Relaxed structures: W2NbS4Se2

Sheets with different numbers of layers were taken from layered W2NbS4Se2, stacked as in the bulk. Each sheet stands free in vacuum, and its atoms and in-plane lattice relaxed.

A sheet of W2NbS4Se2 (Cm), 1 layer, relaxed in PBE+D3(BJ):
9
Lattice="8.6412 0.0018 0 -0.616 3.2024 0 0 0 16.3342" pbc="T T F"
Se 0.558 1.768 6.485
S 3.616 0.696 6.599
S 6.131 2.84 6.628
W 1.82 0.35 8.169
W 7.332 1.41 8.169
Nb 4.23 2.474 8.169
S 3.616 0.696 9.739
S 6.131 2.84 9.71
Se 0.558 1.768 9.854

A sheet of W2NbS4Se2 (Cm), 2 layers, relaxed in PBE+D3(BJ):
18
Lattice="8.6291 0.0025 0 -0.6149 3.1966 0 0 0 22.3875" pbc="T T F"
Se 0.561 1.765 6.473
S 3.626 0.698 6.587
S 6.13 2.837 6.626
W 1.831 0.352 8.157
W 7.328 1.41 8.175
Nb 4.233 2.472 8.173
S 3.619 0.696 9.737
S 6.123 2.835 9.71
Se 0.576 1.768 9.828
Se 7.878 3.173 12.561
S 5.428 1.044 12.679
S 2.308 2.101 12.657
Nb 3.539 0.681 14.22
W 0.516 1.757 14.231
W 6.011 2.814 14.221
S 5.431 1.045 15.77
S 2.311 2.102 15.802
Se 7.878 3.173 15.916
